Relaxed structures: Li2TlAlSe4

One point defect at a time was put into Li2TlAlSe4: Li vacancy (site 1 of 2); Li vacancy (site 2 of 2); Se vacancy. The perfect cell has 32 atoms. Its lattice was held, and the atoms relaxed.

Li2TlAlSe4 (I-4), relaxed in PBEsol:
{"group": "I-4", "cell": {"a": 5.907, "c": 11.358}, "sites": [["Al", "2d", 0, 0.5, 0.75], ["Li", "2a", 0, 0, 0], ["Li", "2c", 0, 0.5, 0.25], ["Se", "8g", 0.2285, 0.7505, 0.8655], ["Tl", "2b", 0, 0, 0.5]]}

Li2TlAlSe4 (I-4), relaxed in r2SCAN+D4:
{"group": "I-4", "cell": {"a": 5.915, "c": 11.374}, "sites": [["Al", "2d", 0, 0.5, 0.75], ["Li", "2a", 0, 0, 0], ["Li", "2c", 0, 0.5, 0.25], ["Se", "8g", 0.2276, 0.7492, 0.8655], ["Tl", "2b", 0, 0, 0.5]]}

A neutral Li vacancy (site 1 of 2) in Li2TlAlSe4 (I-4), 32-atom cell, spin-polarized, relaxed in r2SCAN:
{"group": "I-4", "cell": {"a": 8.411, "c": 22.819}, "sites": [["Al", "8g", 0.2476, 0.7506, 0.1239], ["Li", "2b", 0, 0, 0.5], ["Li", "2c", 0, 0.5, 0.25], ["Li", "2d", 0, 0.5, 0.75], ["Li", "8g", 0.2447, 0.7516, 0.8765], ["Se", "8g", 0.0109, 0.2617, 0.3187], ["Se", "8g", 0.013, 0.7589, 0.5672], ["Se", "8g", 0.0134, 0.7669, 0.0644], ["Se", "8g", 0.0142, 0.2588, 0.8166], ["Tl", "4e", 0, 0, 0.2516], ["Tl", "4f", 0, 0.5, 0.001]]}

A neutral Li vacancy (site 1 of 2) in Li2TlAlSe4 (I-4), 32-atom cell, spin-polarized, relaxed in PBEsol:
{"group": "I-4", "cell": {"a": 8.354, "c": 22.716}, "sites": [["Al", "8g", 0.2468, 0.7519, 0.1229], ["Li", "2b", 0, 0, 0.5], ["Li", "2c", 0, 0.5, 0.25], ["Li", "2d", 0, 0.5, 0.75], ["Li", "8g", 0.2439, 0.7552, 0.8777], ["Se", "8g", 0.0095, 0.2635, 0.3196], ["Se", "8g", 0.0102, 0.7585, 0.567], ["Se", "8g", 0.0121, 0.2589, 0.8165], ["Se", "8g", 0.0139, 0.7749, 0.0618], ["Tl", "4e", 0, 0, 0.2524], ["Tl", "4f", 0, 0.5, 0.0026]]}

A neutral Li vacancy (site 1 of 2) in Li2TlAlSe4 (I-4), 32-atom cell, spin-polarized, relaxed in r2SCAN+D4:
{"group": "I-4", "cell": {"a": 8.364, "c": 22.748}, "sites": [["Al", "8g", 0.2472, 0.7512, 0.1237], ["Li", "2b", 0, 0, 0.5], ["Li", "2c", 0, 0.5, 0.25], ["Li", "2d", 0, 0.5, 0.75], ["Li", "8g", 0.2446, 0.7523, 0.8767], ["Se", "8g", 0.0103, 0.2629, 0.319], ["Se", "8g", 0.0121, 0.7595, 0.5672], ["Se", "8g", 0.0128, 0.7696, 0.0638], ["Se", "8g", 0.0132, 0.2593, 0.8165], ["Tl", "4e", 0, 0, 0.2519], ["Tl", "4f", 0, 0.5, 0.0013]]}

A neutral Li vacancy (site 2 of 2) in Li2TlAlSe4 (I-4), 32-atom cell, spin-polarized, relaxed in r2SCAN:
{"group": "I-4", "cell": {"a": 8.411, "c": 22.819}, "sites": [["Al", "4e", 0, 0, 0.2509], ["Al", "4f", 0, 0.5, 0.5019], ["Li", "2b", 0, 0, 0.5], ["Li", "2c", 0, 0.5, 0.25], ["Li", "2d", 0, 0.5, 0.75], ["Li", "8g", 0.247, 0.2477, 0.8757], ["Se", "8g", 0.0084, 0.2366, 0.8075], ["Se", "8g", 0.0093, 0.7386, 0.5588], ["Se", "8g", 0.0099, 0.7397, 0.0544], ["Se", "8g", 0.01, 0.2387, 0.3085], ["Tl", "8g", 0.2453, 0.2495, 0.1237]]}

A neutral Li vacancy (site 2 of 2) in Li2TlAlSe4 (I-4), 32-atom cell, spin-polarized, relaxed in PBEsol:
{"group": "I-4", "cell": {"a": 8.354, "c": 22.716}, "sites": [["Al", "4e", 0, 0, 0.2514], ["Al", "4f", 0, 0.5, 0.5015], ["Li", "2b", 0, 0, 0.5], ["Li", "2c", 0, 0.5, 0.25], ["Li", "2d", 0, 0.5, 0.75], ["Li", "8g", 0.2444, 0.7538, 0.1234], ["Se", "8g", 0.0089, 0.7475, 0.0518], ["Se", "8g", 0.0094, 0.2379, 0.8075], ["Se", "8g", 0.0106, 0.7403, 0.5589], ["Se", "8g", 0.0113, 0.2411, 0.3091], ["Tl", "8g", 0.2439, 0.2493, 0.1231]]}

A neutral Li vacancy (site 2 of 2) in Li2TlAlSe4 (I-4), 32-atom cell, spin-polarized, relaxed in r2SCAN+D4:
{"group": "I-4", "cell": {"a": 8.364, "c": 22.748}, "sites": [["Al", "4e", 0, 0, 0.2511], ["Al", "4f", 0, 0.5, 0.5018], ["Li", "2b", 0, 0, 0.5], ["Li", "2c", 0, 0.5, 0.25], ["Li", "2d", 0, 0.5, 0.75], ["Li", "8g", 0.2468, 0.2469, 0.8759], ["Se", "8g", 0.0093, 0.2373, 0.8074], ["Se", "8g", 0.0101, 0.7395, 0.5588], ["Se", "8g", 0.0105, 0.7424, 0.0536], ["Se", "8g", 0.0108, 0.2398, 0.3088], ["Tl", "8g", 0.2446, 0.2493, 0.1235]]}

A neutral Se vacancy in Li2TlAlSe4 (I-4), 32-atom cell, relaxed in r2SCAN:
31
Lattice="5.9473 5.9473 0 -5.9473 5.9473 0 5.9473 0 11.4096" pbc="T T T"
Li 0.003 5.925 0.048
Li -0.005 11.866 0.04
Se 1.408 1.505 1.515
Se -1.417 4.384 1.575
Se 4.621 4.399 1.576
Se 1.418 7.383 1.596
Al 0.345 3.27 2.565
Li 2.919 5.771 2.865
Al 0.093 8.916 2.916
Li -3.016 5.899 2.969
Se -1.469 7.557 4.156
Se 1.374 10.352 4.222
Se 1.475 4.269 4.327
Tl 5.469 6.494 5.231
Tl -0.091 5.998 5.772
Li 3.073 2.906 5.903
Li 2.639 9.178 5.929
Se 4.433 4.557 7.178
Se 7.542 7.311 7.161
Se 1.625 7.351 7.293
Se 4.371 10.358 7.301
Li 5.912 3.013 8.516
Al 3.032 5.822 8.534
Al 8.877 5.95 8.501
Li 6.097 8.832 8.534
Se 4.492 1.278 9.847
Se 1.52 4.577 9.944
Se 7.455 4.578 9.893
Se 4.5 7.237 9.853
Tl 8.917 8.785 11.327
Tl 3.089 8.926 11.298

A neutral Se vacancy in Li2TlAlSe4 (I-4), 32-atom cell, relaxed in PBEsol:
31
Lattice="5.9075 5.9075 0 -5.9075 5.9075 0 5.9075 0 11.3578" pbc="T T T"
Li -0.07 5.788 0.124
Se 1.452 1.355 1.542
Se 4.556 4.417 1.53
Se 1.325 7.348 1.553
Se -1.33 4.154 1.72
Li 2.723 5.638 2.712
Al 0.211 2.813 2.92
Li -2.903 5.758 2.914
Al 0.02 8.873 2.884
Se -1.495 7.488 4.147
Se 1.345 10.308 4.185
Se 1.497 4.205 4.337
Tl 5.69 6.6 5.083
Tl -0.066 5.919 5.727
Li 3.135 2.98 5.876
Li 2.58 9.149 5.92
Se 4.478 4.781 6.953
Se 7.54 7.355 7.115
Se 1.538 7.369 7.279
Se 4.336 10.271 7.275
Li 5.807 3.117 8.396
Al 3.045 5.894 8.456
Al 8.825 5.922 8.469
Li 6.055 8.797 8.535
Se 4.484 1.332 9.762
Se 1.592 4.553 9.849
Se 7.362 4.571 9.845
Se 4.488 7.224 9.863
Li 0.02 5.871 11.327
Tl 8.887 8.739 11.335
Tl 2.968 8.846 11.3

A neutral Se vacancy in Li2TlAlSe4 (I-4), 32-atom cell, relaxed in r2SCAN+D4:
31
Lattice="5.9146 5.9146 0 -5.9146 5.9146 0 5.9146 0 11.3738" pbc="T T T"
Li -0.006 11.799 0.036
Li -0.006 5.881 0.06
Se 1.402 1.475 1.514
Se -1.413 4.351 1.581
Se 4.588 4.391 1.571
Se 1.398 7.342 1.588
Al 0.331 3.222 2.583
Li 2.873 5.733 2.838
Al 0.085 8.875 2.91
Li -2.995 5.859 2.957
Se -1.474 7.515 4.143
Se 1.369 10.302 4.216
Se 1.473 4.24 4.323
Tl 5.447 6.5 5.202
Tl -0.092 5.964 5.757
Li 3.067 2.899 5.884
Li 2.644 9.112 5.887
Se 4.424 4.545 7.139
Se 7.508 7.288 7.142
Se 1.619 7.323 7.267
Se 4.348 10.283 7.278
Li 5.882 3.003 8.479
Al 3.022 5.795 8.504
Al 8.827 5.911 8.474
Li 6.064 8.787 8.517
Se 4.481 1.271 9.808
Se 4.487 7.198 9.83
Se 1.51 4.555 9.911
Se 7.4 4.553 9.867
Tl 8.87 8.732 11.289
Tl 3.065 8.873 11.268
